Computed properties of Ta4Ni5Ir3 (C2/m)

Ta4Ni5Ir3 was derived from TaIr2 (Cmmm) by replacing 62.5% of the Ir by Ni in an ordered pattern.

The geometry is from r2SCAN (500 eV cutoff) under symmetry constraints. Values from the hybrid HSE06 and PBEsol follow a separate relaxation.

Computing times, on virtual CPUs of a shared AMD EPYC server
Method | k-points | One run
r2SCAN | 6×6×5 | 91 s on 1 CPU
PBEsol | 6×6×5 | 58 s on 1 CPU
r2SCAN+rVV10 | 6×6×5 | 54 s on 1 CPU
HSE06 | 6×6×5 | 74 s on 8 CPUs
HSEsol | 6×6×5 | 81 s on 8 CPUs
One run is the wall time to compute the 12-atom cell from scratch, at fixed geometry with those k-points, plus any analysis of its bands, orbitals and charges, which differs between methods.

The properties listed below are for a state with no moment on Ni. HSE06 tends to make a metal's bands too wide and its moments too large, so a GGA is often nearer to measurement. The density of states is a broadened average over interpolated bands, and can be 20% or more from the value at the Fermi level itself.

The crystal is monoclinic (C2/m). Its primitive cell in POSCAR format:
Ta4Ni5Ir3
1.0
3.8335 -0.0007 3.7696
-3.8335 0.0007 3.7696
1.918 -5.7443 0
Ta Ir Ni
4 3 5
Direct
0.1757 0.8341 0.3175
0.6659 0.3243 0.3175
0.3341 0.6757 0.6825
0.8243 0.1659 0.6825
0 0 0
0.5 0.5 0
0 0.5 0
0.5 0 0
0.332 0.168 0.6639
0.836 0.664 0.6647
0.668 0.832 0.3361
0.164 0.336 0.3353

Formation energy (eV/atom): r2SCAN gives −0.335, HSE06 gives −0.330, PBEsol gives −0.340
Volume per atom (Å³): r2SCAN gives 13.83, HSE06 gives 13.78, PBEsol gives 13.67
Bulk modulus (GPa): PBEsol gives 261
Density of states within 0.4 eV of E_F (states/eV per atom): r2SCAN gives 0.79, HSE06 gives 0.57, PBEsol gives 0.83
Shear modulus (GPa): PBEsol gives 108
Debye temperature from elasticity (K): PBEsol gives 360

It has no band gap in r2SCAN, and the states at the Fermi level are mainly Ta d and Ni d. It has none in HSE06 or HSEsol either.

At 0 K, r2SCAN finds no imaginary vibration at the zone centre. Its r2SCAN energy of mixing from TaIr2 and TaNi2 in the Cmmm structure is +7 meV/atom.